Relaxed structures: Zn2TiO4

In Zn2TiO4, every Zn atom was replaced by Mg or Cd. Each began in the structure of Zn2TiO4, and the atoms and the lattice relaxed within its symmetry.

Zn2TiO4 (P4322), relaxed in r2SCAN (VASP):
{"group": "P4_322", "cell": {"a": 6.011, "c": 8.396}, "sites": [["O", "8d", 0.0246, 0.2648, 0.2503], ["O", "8d", 0.2654, 0.4845, 0.0167], ["Ti", "4b", 0.2385, 0.5, 0.25], ["Zn", "4a", 0, 0.2438, 0], ["Zn", "4c", 0.2528, 0.2528, 0.625]]}

Zn2TiO4 (P4322), relaxed in PBEsol (GPAW):
{"group": "P4_322", "cell": {"a": 5.995, "c": 8.365}, "sites": [["O", "8d", 0.0239, 0.2644, 0.2501], ["O", "8d", 0.2657, 0.4849, 0.0163], ["Ti", "4b", 0.2384, 0.5, 0.25], ["Zn", "4a", 0, 0.2438, 0], ["Zn", "4c", 0.2528, 0.2528, 0.625]]}

Mg2TiO4 (P4322), relaxed in r2SCAN (VASP):
{"group": "P4_322", "cell": {"a": 5.974, "c": 8.393}, "sites": [["Mg", "4a", 0, 0.2478, 0], ["Mg", "4c", 0.2519, 0.2519, 0.625], ["O", "8d", 0.0258, 0.262, 0.2473], ["O", "8d", 0.2602, 0.4828, 0.0161], ["Ti", "4b", 0.2366, 0.5, 0.25]]}

Mg2TiO4 (P4322), relaxed in PBEsol (GPAW):
{"group": "P4_322", "cell": {"a": 5.988, "c": 8.4}, "sites": [["Mg", "4a", 0, 0.2493, 0], ["Mg", "4c", 0.2517, 0.2517, 0.625], ["O", "8d", 0.0273, 0.2629, 0.2481], ["O", "8d", 0.2616, 0.4833, 0.0167], ["Ti", "4b", 0.2378, 0.5, 0.25]]}

Cd2TiO4 (P4322), relaxed in PBEsol (GPAW):
{"group": "P4_322", "cell": {"a": 6.432, "c": 8.724}, "sites": [["Cd", "4a", 0, 0.2612, 0], ["Cd", "4c", 0.2482, 0.2482, 0.625], ["O", "8d", 0.0516, 0.2822, 0.2624], ["O", "8d", 0.2828, 0.4835, 0.0247], ["Ti", "4b", 0.2567, 0.5, 0.25]]}

Cd2TiO4 (P4322), held on the lattice of Zn2TiO4, relaxed in r2SCAN (VASP):
{"group": "P4_322", "cell": {"a": 6.011, "c": 8.396}, "sites": [["Cd", "4a", 0, 0.2817, 0], ["Cd", "4c", 0.2333, 0.2333, 0.625], ["O", "8d", 0.0557, 0.2759, 0.2581], ["O", "8d", 0.287, 0.4974, 0.4748], ["Ti", "4b", 0.2662, 0.5, 0.25]]}

Cd2TiO4 (P4322), held on the lattice of Zn2TiO4, relaxed in PBEsol (GPAW):
{"group": "P4_322", "cell": {"a": 5.995, "c": 8.365}, "sites": [["Cd", "4a", 0, 0.2827, 0], ["Cd", "4c", 0.2326, 0.2326, 0.625], ["O", "8d", 0.0547, 0.2742, 0.2574], ["O", "8d", 0.2868, 0.4963, 0.4757], ["Ti", "4b", 0.2654, 0.5, 0.25]]}
